BaSrNI (R3m)

This crystal was derived from BaSrNBr (R3m; itself made from Ba2NBr by substitution) by replacing Br by I.

Method
PBEsol: plane-wave DFT (VASP), gave the structure
HSE06@PBE: hybrid DFT (GPAW), at the PBEsol geometry
SevenNet-l3i5: machine-learned potential, relaxed for itself
revTPSS: meta-GGA DFT (VASP), relaxed for itself

Computing times, on virtual CPUs of a shared server
Method | k-points | One run
PBEsol (VASP) | 8×8×8 | not given
revTPSS (VASP) | 8×8×8 | not given
HSE06@PBE (GPAW) | 4×4×4 | 6.7 min on 2 CPUs
SevenNet-l3i5 | n/a | under 1 s on 1 CPU
One run is the wall time to compute the 4-atom cell from scratch, at fixed geometry with those k-points, plus any analysis of its bands, orbitals and charges, which differs between methods.

Spin-orbit coupling is left out of the properties listed below, though the crystal holds I. The formation energy's elemental references include the I2 molecule.

Structure
Trigonal, R3m (No. 160, hexagonal axes), with a = 4.054 Å, c = 24.029 Å
N 3a (0, 0, 0.4963)
I 3a (0, 0, 0.0059)
Sr 3a (0, 0, 0.7745)
Ba 3a (0, 0, 0.2234)

Ba has 3 I at 3.64 and 3 N at 2.75 Å; Sr has 3 I at 3.39 and 3 N at 2.69 Å.

Properties
Property | Method and value
Band gap (eV) | PBEsol gives 1.49, HSE06@PBE gives 2.55, revTPSS gives 1.54
Formation energy (eV/atom) | PBEsol gives −1.205, SevenNet-l3i5 gives −1.122, revTPSS gives −1.159
Volume per atom (Å³) | PBEsol gives 28.50, SevenNet-l3i5 gives 30.29, revTPSS gives 29.56
Mean static permittivity | PBEsol gives 20.0
Bulk modulus (GPa) | PBEsol gives 43, SevenNet-l3i5 gives 36
Harmonic-mean electron mass (m_e) | PBEsol gives 0.525, revTPSS gives 0.551
Mean electronic permittivity | PBEsol gives 6.10
Shear modulus (GPa) | PBEsol gives 22, SevenNet-l3i5 gives 17

In PBEsol the gap is nearly direct; the valence edge is mainly N p; the conduction edge is mainly Ba d and Sr d. Local-orbital PBE in the program CP2K disagrees on the harmonic-mean electron mass, giving 0.239 m_e.

Stability
At 0 K, PBEsol finds no imaginary vibration at the zone centre.